Relaxed structures from a DFT study of Br on O's site in GeO2 (P42/mnm)

They can include metastable forms and reference structures, such as a clean host or a free molecule. Learned potentials proposed many of the starting structures, and made any amorphous part.

A periodic cell (BrGe32O63, charge +1), relaxed in r2SCAN:
96
Lattice="0 8.8233 -5.7402 8.8233 0 -5.7402 -8.8233 0 -5.7402" pbc="T T T"
O 0.791 7.893 -15.785
O -1.363 7.444 -14.354
Ge -0.011 8.817 -14.351
O 0.954 3.655 -12.959
O -0.863 5.264 -12.921
Ge -2.195 6.627 -12.907
Ge 2.208 6.623 -12.932
O 5.261 7.943 -12.926
O -3.557 7.97 -12.92
O 0.86 7.972 -12.928
Br 1.077 1.455 -11.49
O -1.304 3.04 -11.488
Ge 0.022 4.447 -11.489
O -3.057 5.777 -11.489
O 1.347 5.79 -11.488
O -5.795 7.53 -11.488
O -1.338 7.483 -11.488
O 3.071 7.467 -11.488
Ge -0.007 8.815 -11.487
Ge 4.402 8.814 -11.488
Ge -2.213 2.195 -10.058
O -3.517 3.574 -10.072
O -5.254 5.295 -10.076
O -0.863 5.263 -10.056
Ge -6.612 6.611 -10.058
Ge -2.195 6.627 -10.07
O 5.26 7.942 -10.05
O -3.558 7.97 -10.056
O -0.972 0.729 -10.045
O 5.274 3.557 -10.03
O 0.953 3.653 -10.018
O 3.548 5.261 -10.031
Ge 6.548 6.548 -10.008
Ge 2.208 6.622 -10.044
O 0.861 7.972 -10.047
Ge 2.387 2.346 -9.904
O -5.69 3.109 -8.742
O -3.08 5.754 -8.657
O -3.081 1.36 -8.619
O 1.364 1.379 -8.604
O 5.741 1.361 -8.618
O -1.313 3.033 -8.639
Ge -4.379 4.442 -8.648
Ge 0.005 4.425 -8.613
Ge 4.444 4.441 -8.588
O -7.472 5.77 -8.631
O 1.351 5.77 -8.606
O 5.744 5.753 -8.578
O -1.363 7.443 -8.624
O -5.769 7.495 -8.632
O 3.055 7.494 -8.604
Ge -4.405 8.821 -8.612
Ge -0.011 8.817 -8.624
Ge 4.419 8.821 -8.625
O 3.132 3.108 -8.495
Ge -6.435 2.349 -7.332
O 3.546 0.85 -7.178
O -5.245 0.898 -7.197
O -0.864 0.852 -7.184
Ge -2.202 2.207 -7.19
Ge 6.61 2.194 -7.179
O -3.55 3.557 -7.207
O 0.86 3.558 -7.176
O 5.306 3.573 -7.164
O -0.889 5.248 -7.188
O -5.276 5.261 -7.205
O 3.569 5.294 -7.161
Ge -2.274 6.55 -7.228
Ge 2.212 6.611 -7.179
O 0.793 7.892 -7.192
Ge 2.187 2.19 -7.143
Ge -4.395 0.011 -5.749
O 1.326 1.334 -5.747
O 5.742 1.348 -5.747
O -3.063 1.357 -5.748
O -5.695 3.089 -5.748
O -1.351 3.061 -5.748
O 3.067 3.058 -5.747
Ge -4.397 4.426 -5.748
Ge -0.008 4.402 -5.748
Ge 4.424 4.413 -5.748
O -3.11 5.723 -5.749
O 1.334 5.765 -5.748
O -1.484 7.312 -5.747
Ge -0.234 8.492 -5.749
Ge 2.186 2.189 -4.351
O 3.546 0.849 -4.318
O -5.246 0.897 -4.301
O -0.865 0.853 -4.31
Ge -2.201 2.208 -4.306
O 0.86 3.558 -4.321
O -0.889 5.248 -4.308
O 1.363 1.379 -2.89
O -1.312 3.033 -2.857
Ge 0.004 4.425 -2.884
O -0.973 0.729 -1.452

A periodic cell (BrGe78O155, charge +1), relaxed in r2SCAN:
234
Lattice="0 13.235 2.8701 -13.235 0 2.8701 8.8233 4.4117 11.4803" pbc="T T T"
O -0.968 0.731 1.443
O -5.272 0.854 1.436
Ge -2.217 2.198 1.437
O -0.858 5.271 1.435
O -7.473 1.363 2.868
O -3.082 1.358 2.877
O 1.375 1.386 2.885
O -1.317 3.04 2.854
O -10.097 3.109 2.871
O -5.757 3.07 2.867
Ge -4.408 4.413 2.868
Ge 0.006 4.433 2.882
Ge -8.777 4.458 2.87
O -7.459 5.776 2.87
O -3.065 5.755 2.865
O 1.353 5.788 2.887
O -5.762 7.469 2.87
O -1.354 7.469 2.866
Ge -4.441 8.794 2.87
Ge -0.013 8.809 2.87
O -3.13 10.109 2.87
O -1.507 11.708 2.87
Ge -0.255 12.89 2.87
O -9.647 0.904 4.321
Ge -6.609 2.214 4.307
Ge -2.203 2.211 4.303
O -7.952 3.573 4.32
O -3.546 3.559 4.3
O 0.865 3.562 4.315
O -12.285 3.657 4.344
O -9.665 5.28 4.321
O -5.269 5.273 4.305
O -0.863 5.268 4.307
Ge -11.018 6.632 4.316
Ge -6.603 6.627 4.313
Ge -2.213 6.615 4.3
Ge 2.215 6.632 4.316
O -3.57 7.947 4.311
O -7.954 7.968 4.308
O 0.859 7.973 4.305
O -9.672 9.687 4.312
O -5.289 9.664 4.315
O -0.885 9.661 4.309
Ge -6.618 11.023 4.312
O 0.784 12.293 4.312
O -3.572 12.352 4.312
Ge 2.189 2.194 4.364
Ge -2.302 10.934 4.353
Ge -10.835 2.368 4.461
O -7.473 1.358 5.743
O -5.75 3.067 5.739
O -1.342 3.063 5.737
Ge -4.406 4.412 5.74
Ge 0.004 4.416 5.745
O -7.453 5.784 5.75
O -3.063 5.753 5.735
O 1.352 5.765 5.742
O -10.16 7.49 5.747
O -1.349 7.473 5.731
O 3.068 7.491 5.748
Ge -8.811 8.823 5.746
Ge -0.001 8.82 5.741
O -11.896 10.169 5.738
O -7.481 10.178 5.747
O 1.356 10.158 5.74
O -1.377 11.847 5.74
O -10.205 11.931 5.738
O -5.767 11.888 5.744
Ge -8.805 13.246 5.74
Ge -4.416 13.234 5.745
Ge -0.016 13.224 5.747
O 3.069 3.065 5.761
Ge -8.764 4.471 5.77
O -5.761 7.471 5.753
Ge -4.436 8.798 5.75
O -3.104 10.135 5.784
O -10.093 3.126 5.872
Ge -6.609 2.21 7.174
Ge -2.203 2.206 7.173
O -3.552 3.549 7.172
O -7.926 3.584 7.195
O 0.862 3.555 7.179
O 5.273 3.55 7.179
O -9.652 5.306 7.195
O -5.27 5.268 7.177
O -0.857 5.271 7.172
O 3.553 5.269 7.18
Ge -6.604 6.624 7.202
Ge -2.203 6.618 7.157
Ge 2.21 6.62 7.177
O -7.954 7.97 7.184
O -3.561 7.952 7.179
O 0.86 7.963 7.172
O -9.672 9.69 7.173
O -5.283 9.672 7.184
O -0.861 9.679 7.173
O 3.563 9.691 7.173
Ge -11.023 11.011 7.174
Ge -6.615 11.03 7.182
Ge -2.206 11.029 7.189
Ge 2.209 11.03 7.164
O -7.972 12.383 7.175
O -3.559 12.375 7.177
O 0.856 12.381 7.168
O -5.276 14.095 7.176
O -0.858 14.091 7.171
O -5.747 3.058 8.61
O -1.347 3.066 8.611
O 3.066 3.06 8.62
Ge -8.815 4.418 8.623
Ge -4.413 4.403 8.606
Ge 0.003 4.413 8.606
Ge 4.411 4.41 8.611
O -3.069 5.746 8.583
O -7.465 5.766 8.627
O 1.351 5.762 8.611
O 5.746 5.768 8.611
O -5.746 7.476 8.627
O -1.345 7.475 8.59
O 3.081 7.474 8.605
Ge -8.814 8.826 8.617
Ge -4.405 8.827 8.61
Ge 0.006 8.827 8.6
Ge 4.418 8.827 8.609
O -7.478 10.18 8.613
O -3.061 10.174 8.615
O 1.353 10.179 8.595
O -10.187 11.909 8.595
O -5.76 11.892 8.612
O -1.349 11.899 8.608
O 3.065 11.895 8.595
Ge -8.813 13.236 8.621
Ge -4.41 13.24 8.61
Ge -0.005 13.232 8.614
Ge 4.414 13.238 8.609
O -3.061 14.585 8.606
O 1.335 14.579 8.637
O 0.86 3.548 10.043
O -5.266 5.264 10.05
O -0.857 5.27 10.037
O 3.556 5.264 10.048
Ge -2.222 6.603 9.987
Ge 2.217 6.622 10.037
Ge 6.608 6.609 10.049
O -3.543 7.972 10.038
O 0.898 7.995 10.027
O 5.283 7.969 10.047
O -5.27 9.681 10.044
O -0.83 9.716 10.027
O 3.558 9.685 10.039
Ge -6.613 11.032 10.046
Ge -2.199 11.042 10.044
Ge 2.215 11.038 10.021
O -7.964 12.376 10.046
O -3.549 12.385 10.042
O 0.862 12.376 10.043
O 5.261 12.363 10.036
O -5.268 14.096 10.044
O -0.86 14.094 10.046
O 3.539 14.083 10.041
O -3.552 3.554 10.051
Ge -6.61 6.621 10.06
O -7.948 7.974 10.052
O -9.683 14.096 10.051
Ge 2.209 15.443 10.063
O -1.268 7.535 11.349
O 5.722 14.543 11.437
Ge -4.426 4.397 11.473
Ge 0.012 4.409 11.467
Ge 4.401 4.398 11.482
O -3.034 5.794 11.467
O 1.355 5.766 11.473
O 5.747 5.757 11.483
O -5.722 7.449 11.503
O 3.077 7.476 11.475
O 7.513 7.455 11.483
Ge -4.402 8.843 11.471
Ge 4.417 8.826 11.476
Ge 0.06 8.882 11.452
O -7.468 10.169 11.478
O -3.056 10.196 11.469
O 1.372 10.193 11.472
O 5.762 10.167 11.474
O -5.754 11.887 11.478
O -1.336 11.899 11.48
O 3.063 11.882 11.469
Ge -4.408 13.236 11.478
Ge 0.005 13.24 11.479
Ge 4.388 13.209 11.47
O -7.477 14.585 11.473
O -3.063 14.585 11.481
O 1.344 14.584 11.485
Ge -2.009 6.778 12.761
O -5.378 5.141 12.909
O -0.822 5.313 12.897
Ge 2.215 6.625 12.908
O 0.871 7.983 12.9
O 5.278 7.968 12.912
O -3.46 8.067 12.88
O -5.266 9.682 12.915
O -0.841 9.692 12.901
O 3.555 9.685 12.912
Ge -6.618 11.031 12.91
Ge -2.194 11.043 12.911
Ge 2.219 11.04 12.908
Ge 6.61 11.027 12.909
O -3.547 12.377 12.912
O 0.868 12.378 12.915
O 5.254 12.359 12.906
O -5.272 14.085 12.911
O -0.85 14.099 12.919
O 3.534 14.074 12.909
O 7.941 14.07 12.908
Ge 6.524 15.343 12.868
Ge -6.616 15.436 12.9
Ge -2.201 15.439 12.914
Ge 2.205 15.433 12.92
O 5.255 16.762 12.913
O -5.758 11.882 14.346
Ge -4.412 13.229 14.344
O -3.054 14.566 14.345
Br -3.313 5.856 14.353
Ge -4.389 8.864 14.351
O -3.049 10.199 14.353
O -1.333 11.893 14.354
Ge 0.006 13.236 14.351
O 1.343 14.584 14.356
O -5.784 16.254 14.35
O -1.362 16.316 14.36
O 3.058 16.292 14.356
O -3.551 12.382 15.787
Ge -2.199 15.421 15.781
O -3.626 16.704 15.777
O 0.852 16.791 15.786

A periodic cell (BrGe32O63, charge +1), relaxed in HSE06:
96
Lattice="0 8.8233 -5.7402 8.8233 0 -5.7402 -8.8233 0 -5.7402" pbc="T T T"
O 0.78 7.893 -15.788
O -1.373 7.436 -14.351
Ge -0.015 8.815 -14.354
O 0.944 3.652 -12.963
O -0.857 5.26 -12.918
Ge -2.195 6.628 -12.904
Ge 2.208 6.622 -12.934
O 5.257 7.944 -12.926
O -3.563 7.976 -12.919
O 0.853 7.976 -12.931
Br 1.096 1.45 -11.489
O -1.308 3.033 -11.488
Ge 0.024 4.446 -11.488
O -3.052 5.781 -11.488
O 1.352 5.793 -11.488
O -5.796 7.523 -11.488
O -1.341 7.48 -11.488
O 3.063 7.465 -11.488
Ge -0.009 8.815 -11.489
Ge 4.401 8.813 -11.488
Ge -2.212 2.196 -10.057
O -3.527 3.576 -10.072
O -5.25 5.287 -10.075
O -0.857 5.26 -10.058
Ge -6.611 6.61 -10.057
Ge -2.195 6.627 -10.072
O 5.257 7.944 -10.05
O -3.563 7.976 -10.057
O -0.963 0.729 -10.044
O 5.27 3.563 -10.03
O 0.944 3.651 -10.013
O 3.554 5.26 -10.03
Ge 6.545 6.545 -10.007
Ge 2.208 6.622 -10.043
O 0.853 7.977 -10.046
Ge 2.396 2.352 -9.901
O -5.695 3.107 -8.736
O -3.078 5.756 -8.657
O -3.076 1.363 -8.621
O 1.378 1.389 -8.604
O 5.747 1.363 -8.615
O -1.322 3.032 -8.637
Ge -4.377 4.444 -8.647
Ge 0.005 4.424 -8.614
Ge 4.447 4.444 -8.59
O -7.468 5.775 -8.632
O 1.355 5.775 -8.604
O 5.746 5.756 -8.58
O -1.373 7.435 -8.625
O -5.772 7.491 -8.632
O 3.051 7.491 -8.604
Ge -4.404 8.821 -8.611
Ge -0.015 8.815 -8.623
Ge 4.419 8.821 -8.625
O 3.129 3.107 -8.501
Ge -6.427 2.353 -7.335
O -0.86 0.848 -7.187
O 3.554 0.846 -7.177
O -5.238 0.901 -7.201
Ge -2.204 2.208 -7.192
Ge 6.612 2.196 -7.179
O -3.553 3.563 -7.206
O 0.856 3.563 -7.174
O 5.297 3.576 -7.164
O -0.885 5.245 -7.189
O -5.269 5.26 -7.206
O 3.573 5.287 -7.162
Ge -2.279 6.545 -7.229
Ge 2.212 6.61 -7.179
O 0.78 7.893 -7.188
Ge 2.185 2.188 -7.141
Ge -4.395 0.015 -5.748
O 1.331 1.338 -5.748
O -3.059 1.362 -5.748
O 5.75 1.35 -5.748
O 3.058 3.05 -5.748
O -5.695 3.096 -5.748
O -1.355 3.054 -5.748
Ge -4.396 4.429 -5.748
Ge -0.009 4.399 -5.748
Ge 4.423 4.413 -5.748
O -3.108 5.723 -5.748
O 1.34 5.768 -5.748
O -1.485 7.31 -5.748
Ge -0.247 8.484 -5.747
Ge 2.184 2.187 -4.355
O -0.86 0.847 -4.31
O 3.554 0.846 -4.32
O -5.238 0.901 -4.294
Ge -2.204 2.208 -4.304
O 0.856 3.563 -4.322
O -0.885 5.245 -4.307
O 1.378 1.389 -2.893
O -1.322 3.032 -2.859
Ge 0.005 4.424 -2.882
O -0.963 0.728 -1.453

A periodic cell (BrGe32O63, net moment 1 μB), relaxed in HSE06:
96
Lattice="0 8.8233 -5.7402 8.8233 0 -5.7402 -8.8233 0 -5.7402" pbc="T T T"
O 0.779 7.888 -15.782
O -1.374 7.439 -14.352
Ge -0.021 8.82 -14.351
O 0.936 3.65 -12.964
O -0.867 5.266 -12.919
Ge -2.196 6.63 -12.904
Ge 2.206 6.624 -12.934
O 5.257 7.945 -12.927
O -3.561 7.975 -12.92
O 0.851 7.975 -12.928
Br 1.101 1.426 -11.489
O -1.307 3.031 -11.489
Ge 0.017 4.447 -11.489
O 5.71 5.727 -11.489
O -3.06 5.781 -11.489
O 1.347 5.792 -11.489
O -5.797 7.526 -11.489
O -1.342 7.483 -11.489
O 3.064 7.468 -11.489
Ge -0.013 8.817 -11.489
Ge 4.397 8.816 -11.489
Ge -2.212 2.194 -10.057
O -3.525 3.577 -10.074
O -5.257 5.29 -10.077
O -0.867 5.266 -10.058
Ge -6.616 6.611 -10.058
Ge -2.196 6.631 -10.073
O 5.257 7.945 -10.05
O -3.561 7.975 -10.057
O -0.97 0.736 -10.035
O 0.937 3.65 -10.014
O 5.271 3.567 -10.029
O 3.548 5.265 -10.029
Ge 6.539 6.544 -10.002
Ge 2.206 6.624 -10.044
O 0.851 7.975 -10.049
Ge 2.398 2.36 -9.895
O -5.691 3.113 -8.747
O -3.086 5.756 -8.662
O -3.085 1.365 -8.62
O 1.371 1.387 -8.602
O 5.739 1.365 -8.617
O -1.325 3.037 -8.635
Ge -4.379 4.446 -8.648
Ge 0.001 4.424 -8.615
Ge 4.444 4.447 -8.589
O -7.473 5.775 -8.631
O 1.349 5.775 -8.607
O 5.737 5.756 -8.576
O -1.374 7.439 -8.626
O -5.772 7.494 -8.633
O 3.051 7.493 -8.605
Ge -0.021 8.82 -8.626
O 3.132 3.114 -8.49
Ge -6.426 2.36 -7.342
O 3.548 0.848 -7.177
O -5.241 0.902 -7.202
O -0.869 0.851 -7.182
Ge -2.208 2.212 -7.192
Ge 6.612 2.194 -7.18
O -3.552 3.567 -7.208
O 0.856 3.563 -7.174
O 5.298 3.577 -7.163
O -0.891 5.248 -7.19
O -5.275 5.265 -7.208
O 3.567 5.29 -7.161
Ge -2.284 6.544 -7.235
Ge 2.207 6.611 -7.179
O 0.78 7.889 -7.196
Ge 2.179 2.186 -7.142
Ge -4.395 0.015 -5.749
O 1.324 1.338 -5.749
O 5.745 1.347 -5.749
O -3.066 1.366 -5.749
O -5.695 3.103 -5.748
O -1.355 3.059 -5.748
O 3.057 3.05 -5.749
Ge -4.401 4.43 -5.749
Ge -0.011 4.401 -5.749
Ge 4.421 4.414 -5.749
O 1.331 5.767 -5.749
O -1.494 7.306 -5.749
Ge -0.246 8.48 -5.749
Ge 2.179 2.186 -4.356
O 3.548 0.848 -4.32
O -5.241 0.902 -4.295
O -0.869 0.851 -4.315
Ge -2.208 2.212 -4.305
O 0.856 3.563 -4.323
O -0.891 5.248 -4.307
Ge -4.407 -0.001 -2.872
Ge 4.416 -0.001 -2.885
O 1.371 1.387 -2.895
O -1.325 3.037 -2.862
Ge 0.001 4.424 -2.882
O -0.969 0.736 -1.462

A periodic cell (BrGe32O63, charge +1), relaxed in DD-RSH-CAM:
96
Lattice="0 8.8233 -5.7402 8.8233 0 -5.7402 -8.8233 0 -5.7402" pbc="T T T"
O 0.77 7.893 -15.786
O -1.381 7.432 -14.351
Ge -0.021 8.809 -14.351
O 0.935 3.651 -12.963
O -0.853 5.26 -12.918
Ge -2.194 6.627 -12.905
Ge 2.21 6.622 -12.933
O 5.253 7.944 -12.926
O -3.567 7.979 -12.92
O 0.847 7.977 -12.929
Br 1.115 1.43 -11.489
O -1.311 3.029 -11.488
Ge -4.401 4.415 -11.488
Ge 0.024 4.449 -11.488
O -3.048 5.785 -11.488
O 1.357 5.793 -11.489
O -5.8 7.522 -11.488
O -1.347 7.478 -11.488
O 3.058 7.465 -11.488
Ge -0.01 8.815 -11.487
Ge 4.4 8.813 -11.488
Ge -2.212 2.196 -10.058
O -3.531 3.579 -10.074
O -5.247 5.286 -10.076
O -0.853 5.259 -10.058
Ge -6.613 6.61 -10.059
Ge -2.194 6.627 -10.072
O 5.253 7.944 -10.05
O -3.567 7.979 -10.057
O -0.955 0.727 -10.041
O 5.266 3.566 -10.029
O 0.935 3.651 -10.013
O 3.56 5.261 -10.03
Ge 6.543 6.542 -10.005
Ge 2.21 6.622 -10.043
O 0.848 7.977 -10.046
Ge 2.399 2.355 -9.89
O -5.695 3.112 -8.739
O -3.076 5.755 -8.657
O -3.069 1.364 -8.622
O 1.385 1.391 -8.598
O 5.754 1.364 -8.614
O -1.33 3.032 -8.637
Ge -4.376 4.446 -8.648
Ge 0.006 4.424 -8.614
Ge 4.448 4.446 -8.588
O -7.463 5.778 -8.631
O 1.36 5.778 -8.605
O 5.747 5.755 -8.579
O -1.381 7.432 -8.626
O -5.777 7.489 -8.634
O 3.046 7.489 -8.603
Ge -4.403 8.822 -8.611
Ge -0.021 8.809 -8.625
Ge 4.42 8.822 -8.626
O 3.128 3.112 -8.497
Ge -6.424 2.355 -7.346
O -0.857 0.845 -7.186
O 3.561 0.843 -7.175
O -5.228 0.903 -7.202
Ge -2.204 2.21 -7.192
Ge 6.611 2.196 -7.178
O -3.557 3.566 -7.207
O 0.851 3.567 -7.173
O 5.292 3.579 -7.162
O -0.882 5.244 -7.189
O -5.263 5.261 -7.207
O 3.576 5.286 -7.16
Ge -2.28 6.543 -7.232
Ge 2.21 6.609 -7.178
O 0.772 7.893 -7.19
Ge 2.184 2.188 -7.141
Ge -4.39 0.016 -5.748
O 1.335 1.34 -5.748
O 5.759 1.349 -5.748
O -3.054 1.364 -5.748
O 3.052 3.046 -5.748
O -5.704 3.095 -5.748
O -1.358 3.052 -5.748
Ge -4.399 4.427 -5.748
Ge -0.009 4.399 -5.748
O -3.104 5.724 -5.748
O 1.343 5.771 -5.748
O -1.493 7.308 -5.748
Ge -0.251 8.486 -5.749
Ge 2.184 2.188 -4.354
O -0.857 0.845 -4.309
O 3.561 0.843 -4.321
O -5.228 0.902 -4.294
Ge -2.205 2.21 -4.304
O 0.851 3.567 -4.323
O -0.882 5.244 -4.307
O 1.385 1.391 -2.897
O -1.33 3.032 -2.859
Ge 0.006 4.424 -2.882
O -0.955 0.728 -1.456

A periodic cell (BrGe32O63, net moment 1 μB), relaxed in DD-RSH-CAM:
96
Lattice="0 8.8233 -5.7402 8.8233 0 -5.7402 -8.8233 0 -5.7402" pbc="T T T"
O 0.77 7.887 -15.782
O -1.383 7.435 -14.351
Ge -0.026 8.816 -14.35
O 0.928 3.65 -12.966
O -0.862 5.266 -12.918
Ge -2.197 6.63 -12.903
Ge 2.207 6.624 -12.934
O 5.253 7.945 -12.927
O -3.565 7.978 -12.92
O 0.845 7.976 -12.928
Br 1.116 1.415 -11.489
O -1.312 3.028 -11.489
Ge 0.018 4.45 -11.489
O -3.056 5.784 -11.489
O 1.352 5.793 -11.489
O -5.8 7.524 -11.489
O -1.347 7.481 -11.489
O 3.058 7.468 -11.489
Ge -0.014 8.817 -11.489
Ge 4.397 8.815 -11.489
Ge -2.212 2.195 -10.057
O -3.532 3.579 -10.075
O -5.253 5.288 -10.077
O -0.862 5.265 -10.059
Ge -6.617 6.611 -10.058
Ge -2.197 6.63 -10.074
O 5.253 7.945 -10.05
O -3.565 7.978 -10.057
O -0.963 0.735 -10.032
O 0.929 3.65 -10.012
O 5.267 3.569 -10.029
O 3.554 5.265 -10.029
Ge 6.538 6.542 -10.002
Ge 2.206 6.624 -10.044
O 0.845 7.976 -10.049
Ge 2.402 2.361 -9.889
O -5.694 3.115 -8.747
O -3.083 5.756 -8.661
O -3.078 1.365 -8.621
O 1.381 1.391 -8.598
O 5.745 1.365 -8.616
O -1.333 3.037 -8.634
Ge -4.378 4.448 -8.649
Ge 0.002 4.424 -8.616
Ge 4.445 4.448 -8.588
O -7.469 5.777 -8.63
O 1.354 5.777 -8.607
O 5.74 5.756 -8.577
O -1.382 7.435 -8.627
O -5.776 7.492 -8.633
O 3.047 7.492 -8.604
Ge -0.025 8.816 -8.628
O 3.13 3.116 -8.49
Ge -6.422 2.361 -7.348
O -0.865 0.849 -7.182
O 3.555 0.846 -7.176
O -5.232 0.905 -7.205
Ge -2.209 2.213 -7.192
Ge 6.611 2.195 -7.18
O -3.556 3.569 -7.208
O 0.851 3.566 -7.173
O 5.292 3.579 -7.162
O -0.887 5.247 -7.19
O -5.269 5.265 -7.209
O 3.57 5.288 -7.16
Ge -2.286 6.542 -7.235
Ge 2.206 6.611 -7.179
O 0.771 7.887 -7.196
Ge 2.18 2.187 -7.141
Ge -4.393 0.017 -5.748
O 1.329 1.341 -5.749
O 5.752 1.346 -5.749
O -3.061 1.367 -5.749
O 3.051 3.048 -5.749
O -5.699 3.105 -5.748
O -1.359 3.057 -5.749
Ge -4.402 4.43 -5.749
Ge -0.012 4.4 -5.749
Ge 4.42 4.415 -5.749
O -3.111 5.726 -5.749
O 1.337 5.769 -5.749
O -1.499 7.306 -5.749
Ge -0.253 8.479 -5.749
Ge 2.179 2.187 -4.357
O -0.865 0.849 -4.315
O 3.555 0.846 -4.322
O -5.232 0.905 -4.292
Ge -2.209 2.213 -4.305
O 0.851 3.566 -4.324
O -0.887 5.247 -4.307
Ge -4.406 0 -2.871
Ge 4.417 0 -2.886
O 1.381 1.391 -2.9
O -1.333 3.038 -2.863
Ge 0.002 4.424 -2.882
O -0.963 0.735 -1.465
